Relaxed structures: KLaZrNbO6

Hydrostatic pressure was applied to KLaZrNbO6. The atoms and the lattice relaxed at each pressure.

KLaZrNbO6 (F-43m), unstable to distortion according to a learned potential, relaxed in PBEsol (VASP):
{"group": "F-43m", "cell": {"a": 8.125}, "sites": [["K", "4c", 0.25, 0.25, 0.25], ["La", "4d", 0.25, 0.25, 0.75], ["Nb", "4a", 0, 0, 0], ["O", "24f", 0, 0, 0.2451], ["Zr", "4b", 0, 0, 0.5]]}

KLaZrNbO6 (F-43m), at 2.5 GPa, relaxed in PBEsol (VASP):
{"group": "F-43m", "cell": {"a": 8.089}, "sites": [["K", "4c", 0.25, 0.25, 0.25], ["La", "4d", 0.25, 0.25, 0.75], ["Nb", "4a", 0, 0, 0], ["O", "24f", 0, 0, 0.2452], ["Zr", "4b", 0, 0, 0.5]]}

KLaZrNbO6 (F-43m), at 5 GPa, relaxed in PBEsol (VASP):
{"group": "F-43m", "cell": {"a": 8.055}, "sites": [["K", "4c", 0.25, 0.25, 0.25], ["La", "4d", 0.25, 0.25, 0.75], ["Nb", "4a", 0, 0, 0], ["O", "24f", 0, 0, 0.2452], ["Zr", "4b", 0, 0, 0.5]]}

KLaZrNbO6 (F-43m), at 10 GPa, relaxed in PBEsol (VASP):
{"group": "F-43m", "cell": {"a": 7.993}, "sites": [["K", "4c", 0.25, 0.25, 0.25], ["La", "4d", 0.25, 0.25, 0.75], ["Nb", "4a", 0, 0, 0], ["O", "24f", 0, 0, 0.2454], ["Zr", "4b", 0, 0, 0.5]]}
